Relaxed structures: ZnGePAs

The amount of Al in ZnGePAs was varied, by putting it in place of one Zn atom in cells of 28 and 16 atoms. In each cell the atoms and the lattice relaxed.

Al substituting for Zn in ZnGePAs (R3m), 14.3% Al, relaxed in PBE (VASP):
{"group": "R3", "cell": {"a": 10.618, "c": 19.271}, "sites": [["Al", "3a", 0, 0, 0.9958], ["As", "3a", 0, 0, 0.6292], ["As", "9b", 0.0494, 0.8117, 0.2951], ["As", "9b", 0.1417, 0.4268, 0.6286], ["Ge", "3a", 0, 0, 0.5042], ["Ge", "9b", 0.0488, 0.8077, 0.17], ["Ge", "9b", 0.1435, 0.43, 0.5024], ["P", "3a", 0, 0, 0.1227], ["P", "9b", 0.0465, 0.8086, 0.7881], ["P", "9b", 0.143, 0.4297, 0.1224], ["Zn", "9b", 0.0452, 0.808, 0.6626], ["Zn", "9b", 0.1453, 0.4289, 0.9968]]}

Al substituting for Zn in ZnGePAs (R3m), 25% Al, relaxed in PBE (VASP):
{"group": "R3m", "cell": {"a": 8.066, "c": 19.176}, "sites": [["Al", "3a", 0, 0, 0.9963], ["As", "3a", 0, 0, 0.6288], ["As", "9b", 0.1681, 0.3362, 0.962], ["Ge", "3a", 0, 0, 0.5035], ["Ge", "9b", 0.0064, 0.5032, 0.5017], ["P", "3a", 0, 0, 0.1249], ["P", "9b", 0.0008, 0.5004, 0.1221], ["Zn", "9b", 0.1687, 0.3373, 0.3297]]}
